Relaxed structures: CoNiSi2

Films of CoNiSi2 with (010) faces were cut to different thicknesses. Each has the bulk's composition, and bare surfaces. Indices refer to the conventional cell of the ordered crystal (Pmc21). The in-plane lattice was held at the bulk's, and all atoms relaxed.

The (010) surface of CoNiSi2 (Pmc21), 11.7 Å film, relaxed in PBE (Quantum ESPRESSO):
16
Lattice="5.2388 0 0 0 3.135 0 0 0 23.9955" pbc="T T F"
Co 5.1 1.568 6.665
Si 3.621 0 7.202
Si 1.647 1.568 7.963
Ni 0.041 0 8.79
Ni 2.652 0 9.396
Si 4.297 1.568 10.176
Si 0.991 0 10.995
Co 2.606 1.568 11.673
Co 5.226 1.568 12.323
Si 3.611 0 13.001
Si 1.678 1.568 13.819
Ni 0.033 0 14.599
Ni 2.66 0 15.205
Si 4.266 1.568 16.033
Si 1.001 0 16.793
Co 2.48 1.568 17.331
